Relaxed structures: Mg14ZrAl

In Mg14ZrAl, one Mg atom in 28 (site 5 of 7) was replaced by Ag, Au or Pb. All runs used one cell of 32 atoms, in which the atoms and the lattice relaxed.

Mg14ZrAl (Amm2), relaxed in r2SCAN (our DFT code):
{"group": "Amm2", "cell": {"a": 10.194, "b": 6.19, "c": 11.121}, "sites": [["Al", "2b", 0.5, 0, 0.0035], ["Mg", "2a", 0, 0, 0.4998], ["Mg", "2a", 0, 0, 0.999], ["Mg", "4c", 0.2496, 0, 0.3384], ["Mg", "4c", 0.2598, 0, 0.8411], ["Mg", "4d", 0, 0.2478, 0.7495], ["Mg", "4e", 0.5, 0.2469, 0.2459], ["Mg", "8f", 0.2536, 0.2474, 0.5858], ["Zr", "2b", 0.5, 0, 0.4948]]}

Mg14ZrAl (Amm2), relaxed in PBEsol (our DFT code):
{"group": "Amm2", "cell": {"a": 10.2, "b": 6.178, "c": 11.056}, "sites": [["Al", "2b", 0.5, 0, 0.0026], ["Mg", "2a", 0, 0, 0.5002], ["Mg", "2a", 0, 0, 0.9996], ["Mg", "4c", 0.2512, 0, 0.3385], ["Mg", "4c", 0.2586, 0, 0.8403], ["Mg", "4d", 0, 0.2482, 0.7498], ["Mg", "4e", 0.5, 0.2472, 0.2471], ["Mg", "8f", 0.2548, 0.2476, 0.585], ["Zr", "2b", 0.5, 0, 0.4961]]}

Mg14ZrAl (Amm2), relaxed in SOGGA (VASP):
{"group": "Amm2", "cell": {"a": 10.187, "b": 6.172, "c": 11.047}, "sites": [["Al", "2b", 0.5, 0, 0.0028], ["Mg", "2a", 0, 0, 0.5001], ["Mg", "2a", 0, 0, 0.9994], ["Mg", "4c", 0.2509, 0, 0.3384], ["Mg", "4c", 0.2591, 0, 0.8404], ["Mg", "4d", 0, 0.2481, 0.7497], ["Mg", "4e", 0.5, 0.2471, 0.2469], ["Mg", "8f", 0.2546, 0.2478, 0.5852], ["Zr", "2b", 0.5, 0, 0.4959]]}

Mg14ZrAl (Amm2), relaxed in r2SCAN+rVV10 (our DFT code):
{"group": "Amm2", "cell": {"a": 10.167, "b": 6.183, "c": 11.1}, "sites": [["Al", "2b", 0.5, 0, 0.0036], ["Mg", "2a", 0, 0, 0.4998], ["Mg", "2a", 0, 0, 0.9989], ["Mg", "4c", 0.2496, 0, 0.3384], ["Mg", "4c", 0.26, 0, 0.8409], ["Mg", "4d", 0, 0.2477, 0.7496], ["Mg", "4e", 0.5, 0.2468, 0.2459], ["Mg", "8f", 0.2535, 0.2474, 0.5858], ["Zr", "2b", 0.5, 0, 0.4949]]}

Mg14ZrAl (Amm2), relaxed in HSE06 (our DFT code):
{"group": "Amm2", "cell": {"a": 10.237, "b": 6.204, "c": 11.153}, "sites": [["Al", "2b", 0.5, 0, 0.0028], ["Mg", "2a", 0, 0, 0.5001], ["Mg", "2a", 0, 0, 0.9994], ["Mg", "4c", 0.251, 0, 0.3388], ["Mg", "4c", 0.2589, 0, 0.8408], ["Mg", "4d", 0, 0.2481, 0.7498], ["Mg", "4e", 0.5, 0.2473, 0.2464], ["Mg", "8f", 0.2544, 0.2471, 0.5851], ["Zr", "2b", 0.5, 0, 0.4955]]}

Mg14ZrAl (Amm2), relaxed in HISS (our DFT code):
{"group": "Amm2", "cell": {"a": 10.232, "b": 6.202, "c": 11.183}, "sites": [["Al", "2b", 0.5, 0, 0.0032], ["Mg", "2a", 0, 0, 0.4997], ["Mg", "2a", 0, 0, 0.9991], ["Mg", "4c", 0.2506, 0, 0.339], ["Mg", "4c", 0.2595, 0, 0.8412], ["Mg", "4d", 0, 0.248, 0.7496], ["Mg", "4e", 0.5, 0.2472, 0.2459], ["Mg", "8f", 0.2543, 0.2468, 0.5854], ["Zr", "2b", 0.5, 0, 0.495]]}

Ag substituting for Mg (site 5 of 7) in Mg14ZrAl (Amm2), 1 in 28, relaxed in r2SCAN (our DFT code):
32
Lattice="0 -6.1735 -0.0141 10.1021 0 0 0 0.0256 11.0736" pbc="T T T"
Mg 0 -3.117 0.048
Mg 0 -6.158 0.056
Zr 5.051 -3.11 0.064
Mg 2.581 -6.139 1.772
Mg 7.521 -6.139 1.772
Mg 2.47 -3.091 1.81
Mg 7.632 -3.091 1.81
Ag 0 -4.627 2.747
Mg 5.051 -4.599 2.809
Mg 5.051 -1.55 2.79
Mg 0 -1.488 2.793
Mg 2.514 -4.636 4.536
Mg 7.588 -4.636 4.536
Mg 2.584 -1.515 4.597
Mg 7.518 -1.515 4.597
Mg 0 -6.146 5.463
Mg 0 -3.078 5.46
Al 5.051 -3.078 5.48
Zr 5.051 -6.143 5.573
Mg 2.622 -3.079 7.277
Mg 7.48 -3.079 7.277
Mg 2.513 0.013 7.317
Mg 7.589 0.013 7.317
Mg 0 -4.604 8.289
Mg 5.051 -4.64 8.34
Mg 0 -1.548 8.302
Mg 5.051 -1.51 8.355
Mg 2.562 -4.595 10.104
Mg 7.54 -4.595 10.104
Mg 2.548 -1.538 10.143
Mg 7.554 -1.538 10.143
Al 5.051 0.004 11.051

Ag substituting for Mg (site 5 of 7) in Mg14ZrAl (Amm2), 1 in 28, relaxed in PBEsol (our DFT code):
32
Lattice="0 -6.1603 -0.0181 10.0869 0 0 0 0.0329 11.0157" pbc="T T T"
Mg 0 -6.145 0.049
Zr 5.043 -3.108 0.048
Mg 0 -3.116 0.05
Mg 2.554 -6.117 1.772
Mg 7.533 -6.117 1.772
Mg 2.48 -3.081 1.798
Mg 7.607 -3.081 1.798
Ag 0 -4.616 2.728
Mg 5.043 -4.592 2.779
Mg 0 -1.496 2.774
Mg 5.043 -1.543 2.76
Mg 2.519 -4.62 4.515
Mg 7.568 -4.62 4.515
Mg 2.591 -1.507 4.577
Mg 7.496 -1.507 4.577
Mg 0 -6.128 5.414
Mg 0 -3.071 5.415
Zr 5.043 -6.128 5.53
Al 5.043 -3.071 5.457
Mg 2.605 -3.065 7.243
Mg 7.482 -3.065 7.243
Mg 2.522 0.02 7.277
Mg 7.565 0.02 7.277
Mg 0 -4.591 8.238
Mg 5.043 -4.623 8.281
Mg 0 -1.537 8.254
Mg 5.043 -1.505 8.301
Mg 2.568 -4.578 10.056
Mg 7.519 -4.578 10.056
Mg 2.553 -1.527 10.098
Mg 7.534 -1.527 10.098
Al 5.043 0.008 11.005

Ag substituting for Mg (site 5 of 7) in Mg14ZrAl (Amm2), 1 in 28, relaxed in SOGGA (VASP):
32
Lattice="0 -6.1546 -0.0154 10.0787 0 0 0 0.028 11.0018" pbc="T T T"
Zr 5.039 -3.101 0.05
Mg 0 -6.14 0.055
Mg 0 -3.114 0.052
Mg 2.557 -6.115 1.771
Mg 7.522 -6.115 1.771
Mg 2.475 -3.08 1.798
Mg 7.604 -3.08 1.798
Ag 0 -4.614 2.729
Mg 5.039 -4.586 2.777
Mg 0 -1.496 2.771
Mg 5.039 -1.542 2.759
Mg 2.514 -4.617 4.51
Mg 7.565 -4.617 4.51
Mg 2.586 -1.509 4.57
Mg 7.492 -1.509 4.57
Mg 0 -6.124 5.413
Mg 0 -3.071 5.414
Al 5.039 -3.067 5.45
Zr 5.039 -6.12 5.524
Mg 2.607 -3.068 7.236
Mg 7.472 -3.068 7.236
Mg 2.518 0.015 7.268
Mg 7.561 0.015 7.268
Mg 0 -4.59 8.233
Mg 0 -1.54 8.245
Mg 5.039 -4.621 8.274
Mg 5.039 -1.504 8.29
Mg 2.564 -4.58 10.044
Mg 7.514 -4.58 10.044
Mg 2.549 -1.529 10.083
Mg 7.529 -1.529 10.083
Al 5.039 0.007 10.99

Ag substituting for Mg (site 5 of 7) in Mg14ZrAl (Amm2), 1 in 28, relaxed in r2SCAN+rVV10 (our DFT code):
32
Lattice="0 -6.1636 -0.0129 10.0762 0 0 0 0.0236 11.0508" pbc="T T T"
Mg 0 -3.113 0.05
Mg 0 -6.147 0.061
Zr 5.038 -3.104 0.064
Mg 2.575 -6.129 1.77
Mg 7.501 -6.129 1.77
Mg 2.462 -3.086 1.807
Mg 7.614 -3.086 1.807
Ag 0 -4.622 2.743
Mg 5.038 -4.59 2.803
Mg 0 -1.485 2.788
Mg 5.038 -1.547 2.785
Mg 2.505 -4.629 4.526
Mg 7.572 -4.629 4.526
Mg 2.577 -1.514 4.587
Mg 7.5 -1.514 4.587
Mg 0 -3.074 5.449
Mg 0 -6.136 5.452
Al 5.038 -3.071 5.468
Zr 5.038 -6.131 5.562
Mg 2.615 -3.078 7.262
Mg 7.461 -3.078 7.262
Mg 2.506 0.01 7.302
Mg 7.57 0.01 7.302
Mg 0 -4.598 8.275
Mg 5.038 -4.634 8.324
Mg 0 -1.549 8.286
Mg 5.038 -1.508 8.337
Mg 2.554 -4.589 10.084
Mg 7.522 -4.589 10.084
Mg 2.54 -1.537 10.122
Mg 7.536 -1.537 10.122
Al 5.038 0.003 11.028

Ag substituting for Mg (site 5 of 7) in Mg14ZrAl (Amm2), 1 in 28, relaxed in HSE06 (our DFT code):
32
Lattice="0 -6.1908 -0.016 10.1208 0 0 0 0.0289 11.1305" pbc="T T T"
Mg 0 -6.18 0.049
Mg 0 -3.128 0.045
Zr 5.06 -3.123 0.056
Mg 2.576 -6.15 1.78
Mg 7.545 -6.15 1.78
Mg 2.492 -3.093 1.81
Mg 7.629 -3.093 1.81
Ag 0 -4.635 2.76
Mg 5.06 -4.613 2.818
Mg 5.06 -1.55 2.799
Mg 0 -1.498 2.808
Mg 2.529 -4.65 4.566
Mg 7.592 -4.65 4.566
Mg 2.595 -1.512 4.625
Mg 7.526 -1.512 4.625
Mg 0 -6.162 5.489
Mg 0 -3.083 5.487
Al 5.06 -3.086 5.514
Zr 5.06 -6.157 5.597
Mg 2.617 -3.087 7.315
Mg 7.504 -3.087 7.315
Mg 2.529 0.013 7.35
Mg 7.591 0.013 7.35
Mg 0 -4.619 8.327
Mg 0 -1.551 8.343
Mg 5.06 -4.649 8.377
Mg 5.06 -1.515 8.393
Mg 2.572 -4.602 10.161
Mg 7.549 -4.602 10.161
Mg 2.56 -1.543 10.2
Mg 7.561 -1.543 10.2
Al 5.06 0.005 11.112

Ag substituting for Mg (site 5 of 7) in Mg14ZrAl (Amm2), 1 in 28, relaxed in HISS (our DFT code):
32
Lattice="0 -6.1893 -0.0138 10.1316 0 0 0 0.0249 11.1465" pbc="T T T"
Mg 0 -3.125 0.046
Mg 0 -6.178 0.054
Zr 5.066 -3.121 0.062
Mg 2.589 -6.152 1.779
Mg 7.543 -6.152 1.779
Mg 2.492 -3.094 1.811
Mg 7.64 -3.094 1.811
Ag 0 -4.635 2.768
Mg 5.066 -4.611 2.828
Mg 5.066 -1.552 2.809
Mg 0 -1.495 2.814
Mg 2.532 -4.652 4.572
Mg 7.6 -4.652 4.572
Mg 2.597 -1.512 4.631
Mg 7.535 -1.512 4.631
Mg 0 -6.162 5.505
Mg 0 -3.083 5.5
Al 5.066 -3.085 5.52
Zr 5.066 -6.156 5.611
Mg 2.627 -3.09 7.323
Mg 7.505 -3.09 7.323
Mg 2.529 0.01 7.36
Mg 7.602 0.01 7.36
Mg 0 -4.62 8.344
Mg 5.066 -4.652 8.395
Mg 0 -1.555 8.357
Mg 5.066 -1.517 8.409
Mg 2.574 -4.604 10.175
Mg 7.558 -4.604 10.175
Mg 2.563 -1.548 10.212
Mg 7.569 -1.548 10.212
Al 5.066 0.003 11.125

Au substituting for Mg (site 5 of 7) in Mg14ZrAl (Amm2), 1 in 28, relaxed in r2SCAN (our DFT code):
32
Lattice="0 -6.1627 -0.0353 10.0744 0 0 0 0.064 11.0486" pbc="T T T"
Mg 0 -3.15 0.075
Zr 5.037 -3.134 0.06
Mg 0 -0.001 0.084
Mg 2.542 -6.084 1.76
Mg 7.532 -6.084 1.76
Mg 2.441 -3.064 1.812
Mg 7.633 -3.064 1.812
Au 0 -4.612 2.712
Mg 5.037 -4.578 2.796
Mg 0 -1.454 2.788
Mg 5.037 -1.529 2.763
Mg 2.486 -4.603 4.494
Mg 7.589 -4.603 4.494
Mg 2.589 -1.488 4.585
Mg 7.486 -1.488 4.585
Mg 0 -6.108 5.395
Mg 0 -3.051 5.397
Zr 5.037 -6.107 5.54
Al 5.037 -3.057 5.455
Mg 2.611 -3.051 7.243
Mg 7.464 -3.051 7.243
Mg 2.5 0.034 7.297
Mg 7.574 0.034 7.297
Mg 0 -4.577 8.247
Mg 5.037 -4.613 8.303
Mg 0 -1.532 8.278
Mg 5.037 -1.49 8.339
Mg 2.554 -4.555 10.056
Mg 7.52 -4.555 10.056
Mg 2.535 -1.503 10.127
Mg 7.539 -1.503 10.127
Al 5.037 0.017 11.035

Au substituting for Mg (site 5 of 7) in Mg14ZrAl (Amm2), 1 in 28, relaxed in PBEsol (our DFT code):
32
Lattice="0 -6.1529 -0.0335 10.0629 0 0 0 0.061 10.9901" pbc="T T T"
Mg 0 -6.15 0.047
Zr 5.031 -3.12 0.043
Mg 0 -3.145 0.076
Mg 2.515 -6.078 1.768
Mg 7.548 -6.078 1.768
Mg 2.456 -3.063 1.799
Mg 7.607 -3.063 1.799
Au 0 -4.608 2.701
Mg 5.031 -1.526 2.736
Mg 5.031 -4.575 2.763
Mg 0 -1.48 2.768
Mg 2.496 -4.596 4.481
Mg 7.567 -4.596 4.481
Mg 2.593 -1.489 4.565
Mg 7.47 -1.489 4.565
Mg 0 -6.101 5.35
Mg 0 -3.055 5.363
Al 5.031 -3.055 5.434
Zr 5.031 -6.101 5.499
Mg 2.596 -3.044 7.214
Mg 7.467 -3.044 7.214
Mg 2.509 0.036 7.256
Mg 7.553 0.036 7.256
Mg 0 -4.572 8.201
Mg 5.031 -4.602 8.248
Mg 0 -1.526 8.231
Mg 5.031 -1.487 8.283
Mg 2.562 -4.549 10.015
Mg 7.501 -4.549 10.015
Mg 2.541 -1.5 10.082
Mg 7.522 -1.5 10.082
Al 5.031 0.021 10.988

Au substituting for Mg (site 5 of 7) in Mg14ZrAl (Amm2), 1 in 28, relaxed in SOGGA (VASP):
32
Lattice="0 -6.1467 -0.0319 10.0532 0 0 0 0.0581 10.9758" pbc="T T T"
Zr 5.027 -3.115 0.045
Mg 0 -6.143 0.053
Mg 0 -3.141 0.076
Mg 2.519 -6.073 1.766
Mg 7.534 -6.073 1.766
Mg 2.45 -3.061 1.8
Mg 7.604 -3.061 1.8
Au 0 -4.602 2.7
Mg 5.027 -1.526 2.736
Mg 5.027 -4.571 2.762
Mg 0 -1.477 2.765
Mg 2.49 -4.592 4.474
Mg 7.563 -4.592 4.474
Mg 2.589 -1.489 4.558
Mg 7.465 -1.489 4.558
Mg 0 -6.095 5.347
Mg 0 -3.054 5.358
Al 5.027 -3.052 5.426
Zr 5.027 -6.093 5.494
Mg 2.598 -3.045 7.205
Mg 7.456 -3.045 7.205
Mg 2.505 0.033 7.248
Mg 7.548 0.033 7.248
Mg 0 -4.571 8.194
Mg 5.027 -4.599 8.24
Mg 0 -1.529 8.221
Mg 5.027 -1.486 8.273
Mg 2.557 -4.548 10.002
Mg 7.496 -4.548 10.002
Mg 2.537 -1.5 10.066
Mg 7.517 -1.5 10.066
Al 5.027 0.02 10.973

Au substituting for Mg (site 5 of 7) in Mg14ZrAl (Amm2), 1 in 28, relaxed in r2SCAN+rVV10 (our DFT code):
32
Lattice="0 -6.1508 -0.0368 10.0487 0 0 0 0.0667 11.0293" pbc="T T T"
Mg 0 -3.146 0.076
Zr 5.024 -3.129 0.061
Mg 0 -0.002 0.085
Mg 2.536 -6.07 1.755
Mg 7.513 -6.07 1.755
Mg 2.434 -3.056 1.808
Mg 7.615 -3.056 1.808
Au 0 -4.603 2.707
Mg 5.024 -4.569 2.792
Mg 0 -1.451 2.783
Mg 5.024 -1.526 2.758
Mg 2.477 -4.592 4.483
Mg 7.572 -4.592 4.483
Mg 2.581 -1.482 4.575
Mg 7.468 -1.482 4.575
Mg 0 -6.094 5.383
Mg 0 -3.045 5.388
Al 5.024 -3.048 5.444
Zr 5.024 -6.093 5.529
Mg 2.605 -3.044 7.228
Mg 7.444 -3.044 7.228
Mg 2.493 0.035 7.285
Mg 7.556 0.035 7.285
Mg 0 -4.568 8.233
Mg 5.024 -4.603 8.289
Mg 0 -1.53 8.265
Mg 5.024 -1.486 8.325
Mg 2.547 -4.543 10.036
Mg 7.502 -4.543 10.036
Mg 2.527 -1.497 10.108
Mg 7.521 -1.497 10.108
Al 5.024 0.019 11.016

Au substituting for Mg (site 5 of 7) in Mg14ZrAl (Amm2), 1 in 28, relaxed in HSE06 (our DFT code):
32
Lattice="0 -6.178 -0.0488 10.0885 0 0 0 0.0881 11.1071" pbc="T T T"
Zr 5.044 -3.159 0.048
Mg 0 -3.173 0.076
Mg 0 -0.016 0.074
Mg 2.526 -6.076 1.76
Mg 7.563 -6.076 1.76
Mg 2.462 -3.055 1.806
Mg 7.626 -3.055 1.806
Au 0 -4.602 2.724
Mg 5.044 -4.588 2.801
Mg 0 -1.462 2.8
Mg 5.044 -1.525 2.764
Mg 2.499 -4.601 4.515
Mg 7.59 -4.601 4.515
Mg 2.599 -1.471 4.608
Mg 7.49 -1.471 4.608
Mg 0 -6.111 5.401
Mg 0 -3.045 5.415
Al 5.044 -3.057 5.483
Zr 5.044 -6.111 5.555
Mg 2.604 -3.041 7.274
Mg 7.484 -3.041 7.274
Mg 2.513 0.048 7.331
Mg 7.575 0.048 7.331
Mg 0 -4.578 8.275
Mg 5.044 -4.609 8.331
Mg 0 -1.522 8.318
Mg 5.044 -1.483 8.38
Mg 2.562 -4.543 10.103
Mg 7.526 -4.543 10.103
Mg 2.545 -1.49 10.186
Mg 7.544 -1.49 10.186
Al 5.044 0.028 11.1

Au substituting for Mg (site 5 of 7) in Mg14ZrAl (Amm2), 1 in 28, relaxed in HISS (our DFT code):
32
Lattice="0 -6.1744 -0.0492 10.097 0 0 0 0.0886 11.1242" pbc="T T T"
Mg 0 -3.174 0.079
Zr 5.049 -3.161 0.054
Mg 0 -0.02 0.077
Mg 2.536 -6.07 1.756
Mg 7.561 -6.07 1.756
Mg 2.461 -3.051 1.808
Mg 7.636 -3.051 1.808
Au 0 -4.597 2.73
Mg 5.049 -4.583 2.812
Mg 0 -1.456 2.806
Mg 5.049 -1.524 2.773
Mg 2.5 -4.598 4.518
Mg 7.597 -4.598 4.518
Mg 2.601 -1.467 4.614
Mg 7.496 -1.467 4.614
Mg 0 -6.106 5.413
Mg 0 -3.041 5.426
Al 5.049 -3.053 5.489
Zr 5.049 -6.105 5.568
Mg 2.614 -3.041 7.281
Mg 7.483 -3.041 7.281
Mg 2.513 0.047 7.342
Mg 7.584 0.047 7.342
Mg 0 -4.576 8.29
Mg 5.049 -4.608 8.348
Mg 0 -1.524 8.332
Mg 5.049 -1.483 8.397
Mg 2.563 -4.54 10.114
Mg 7.534 -4.54 10.114
Mg 2.547 -1.491 10.198
Mg 7.55 -1.491 10.198
Al 5.049 0.026 11.114

Pb substituting for Mg (site 5 of 7) in Mg14ZrAl (Amm2), 1 in 28, relaxed in r2SCAN (our DFT code):
32
Lattice="0 -6.208 -0.0854 10.1901 0 0 0 0.1537 11.1567" pbc="T T T"
Zr 5.095 -3.206 0.011
Mg 2.662 -6.133 1.674
Mg 7.528 -6.133 1.674
Mg 2.554 -3 1.765
Mg 7.636 -3 1.765
Pb 0 -4.648 2.724
Mg 5.095 -4.612 2.794
Mg 5.095 -1.55 2.786
Mg 0 -1.502 2.791
Mg 2.605 -4.556 4.594
Mg 7.585 -4.556 4.594
Mg 2.599 -1.439 4.594
Mg 7.591 -1.439 4.594
Mg 0 -3.006 5.546
Al 5.095 -3.045 5.502
Zr 5.095 0.047 5.644
Mg 0 0.054 5.597
Mg 2.54 -6.09 7.298
Mg 7.65 -6.09 7.298
Mg 2.643 -2.975 7.307
Mg 7.547 -2.975 7.307
Mg 0 -4.554 8.287
Mg 5.095 -4.597 8.333
Mg 0 -1.477 8.349
Mg 5.095 -1.455 8.416
Mg 2.578 -4.499 10.111
Mg 7.612 -4.499 10.111
Mg 2.588 -1.42 10.195
Mg 7.602 -1.42 10.195
Mg 0 -2.993 11.087
Al 5.095 0.053 11.122
Mg 0 0.092 11.151

Pb substituting for Mg (site 5 of 7) in Mg14ZrAl (Amm2), 1 in 28, relaxed in PBEsol (our DFT code):
32
Lattice="0 -6.1964 -0.0689 10.1708 0 0 0 0.1243 11.1134" pbc="T T T"
Zr 5.085 -3.179 0.004
Mg 2.641 -6.144 1.694
Mg 7.53 -6.144 1.694
Mg 2.565 -3.015 1.761
Mg 7.606 -3.015 1.761
Pb 0 -4.641 2.725
Mg 5.085 -4.614 2.775
Mg 5.085 -1.551 2.775
Mg 0 -1.512 2.781
Mg 2.612 -4.567 4.592
Mg 7.559 -4.567 4.592
Mg 2.602 -1.452 4.586
Mg 7.569 -1.452 4.586
Mg 0 -3.016 5.526
Al 5.085 -3.041 5.496
Mg 0 0.042 5.574
Zr 5.085 0.045 5.609
Mg 2.55 -6.102 7.286
Mg 7.62 -6.102 7.286
Mg 2.624 -2.996 7.296
Mg 7.547 -2.996 7.296
Mg 0 -4.564 8.268
Mg 5.085 -4.599 8.306
Mg 0 -1.485 8.318
Mg 5.085 -1.467 8.368
Mg 2.585 -4.519 10.098
Mg 7.586 -4.519 10.098
Mg 2.592 -1.447 10.162
Mg 7.579 -1.447 10.162
Mg 0 -3.006 11.047
Al 5.085 0.044 11.09
Mg 0 0.076 11.103

Pb substituting for Mg (site 5 of 7) in Mg14ZrAl (Amm2), 1 in 28, relaxed in SOGGA (VASP):
32
Lattice="0 -6.1863 -0.0735 10.1597 0 0 0 0.1326 11.1011" pbc="T T T"
Zr 5.08 -3.178 0.006
Mg 2.643 -6.127 1.685
Mg 7.517 -6.127 1.685
Mg 2.558 -3.007 1.758
Mg 7.602 -3.007 1.758
Pb 0 -4.634 2.72
Mg 5.08 -4.606 2.773
Mg 0 -1.508 2.775
Mg 5.08 -1.548 2.772
Mg 2.606 -4.555 4.579
Mg 7.554 -4.555 4.579
Mg 2.596 -1.447 4.575
Mg 7.564 -1.447 4.575
Mg 0 -3.012 5.52
Al 5.08 -3.039 5.487
Mg 0 0.044 5.567
Zr 5.08 0.04 5.607
Mg 2.544 -6.082 7.273
Mg 7.616 -6.082 7.273
Mg 2.627 -2.979 7.282
Mg 7.532 -2.979 7.282
Mg 5.08 -4.588 8.295
Mg 0 -4.549 8.257
Mg 0 -1.478 8.31
Mg 5.08 -1.461 8.364
Mg 2.58 -4.502 10.08
Mg 7.58 -4.502 10.08
Mg 2.588 -1.433 10.149
Mg 7.572 -1.433 10.149
Mg 0 -2.995 11.038
Al 5.08 0.049 11.077
Mg 0 0.083 11.095

Pb substituting for Mg (site 5 of 7) in Mg14ZrAl (Amm2), 1 in 28, relaxed in r2SCAN+rVV10 (our DFT code):
32
Lattice="0 -6.1932 -0.0952 10.1659 0 0 0 0.1711 11.1384" pbc="T T T"
Zr 5.083 -3.207 0.01
Mg 2.656 -6.107 1.659
Mg 7.51 -6.107 1.659
Mg 2.547 -2.985 1.757
Mg 7.619 -2.985 1.757
Pb 0 -4.632 2.711
Mg 5.083 -4.599 2.789
Mg 0 -1.493 2.785
Mg 5.083 -1.544 2.779
Mg 2.597 -4.535 4.578
Mg 7.569 -4.535 4.578
Mg 2.59 -1.426 4.581
Mg 7.576 -1.426 4.581
Mg 0 -2.991 5.532
Al 5.083 -3.035 5.489
Zr 5.083 0.048 5.638
Mg 0 0.06 5.587
Mg 2.533 -6.061 7.277
Mg 7.633 -6.061 7.277
Mg 2.637 -2.951 7.287
Mg 7.529 -2.951 7.287
Mg 5.083 -4.576 8.312
Mg 0 -4.533 8.265
Mg 0 -1.464 8.334
Mg 5.083 -1.443 8.404
Mg 2.57 -4.469 10.083
Mg 7.595 -4.469 10.083
Mg 2.581 -1.398 10.175
Mg 7.585 -1.398 10.175
Mg 0 -2.973 11.067
Mg 0 0.105 11.134
Al 5.083 0.062 11.104

Pb substituting for Mg (site 5 of 7) in Mg14ZrAl (Amm2), 1 in 28, relaxed in HSE06 (our DFT code):
32
Lattice="0 -6.2193 -0.0943 10.2016 0 0 0 0.1691 11.2196" pbc="T T T"
Zr 5.101 -3.222 0.004
Mg 2.649 -6.141 1.675
Mg 7.552 -6.141 1.675
Mg 2.568 -2.998 1.767
Mg 7.634 -2.998 1.767
Pb 0 -4.648 2.733
Mg 5.101 -4.627 2.802
Mg 5.101 -1.551 2.796
Mg 0 -1.501 2.807
Mg 2.616 -4.559 4.624
Mg 7.586 -4.559 4.624
Mg 2.609 -1.429 4.613
Mg 7.593 -1.429 4.613
Al 5.101 -3.043 5.535
Mg 0 -3.003 5.56
Mg 0 0.06 5.626
Zr 5.101 0.051 5.681
Mg 2.554 -6.09 7.329
Mg 7.647 -6.09 7.329
Mg 2.636 -2.964 7.339
Mg 7.565 -2.964 7.339
Mg 0 -4.549 8.32
Mg 5.101 -4.592 8.373
Mg 0 -1.463 8.393
Mg 5.101 -1.452 8.462
Mg 2.586 -4.492 10.167
Mg 7.615 -4.492 10.167
Mg 2.597 -1.413 10.256
Mg 7.605 -1.413 10.256
Mg 0 -2.987 11.144
Mg 0 0.109 11.211
Al 5.101 0.059 11.194

Pb substituting for Mg (site 5 of 7) in Mg14ZrAl (Amm2), 1 in 28, relaxed in HISS (our DFT code):
32
Lattice="0 -6.2144 -0.0984 10.2119 0 0 0 0.1761 11.2321" pbc="T T T"
Zr 5.106 -3.227 0.008
Mg 2.656 -6.126 1.67
Mg 7.556 -6.126 1.67
Mg 2.565 -2.988 1.768
Mg 7.647 -2.988 1.768
Pb 0 -4.643 2.733
Mg 5.106 -4.62 2.81
Mg 0 -1.496 2.812
Mg 5.106 -1.548 2.8
Mg 2.615 -4.55 4.623
Mg 7.596 -4.55 4.623
Mg 2.611 -1.422 4.616
Mg 7.6 -1.422 4.616
Al 5.106 -3.038 5.538
Mg 0 -2.996 5.564
Mg 0 0.063 5.63
Zr 5.106 0.053 5.692
Mg 2.553 -6.08 7.33
Mg 7.659 -6.08 7.33
Mg 2.645 -2.956 7.34
Mg 7.567 -2.956 7.34
Mg 0 -4.543 8.327
Mg 5.106 -4.588 8.383
Mg 0 -1.461 8.404
Mg 5.106 -1.449 8.476
Mg 2.587 -4.481 10.169
Mg 7.625 -4.481 10.169
Mg 2.6 -1.407 10.266
Mg 7.612 -1.407 10.266
Mg 0 -2.985 11.161
Mg 0 0.11 11.228
Al 5.106 0.059 11.204
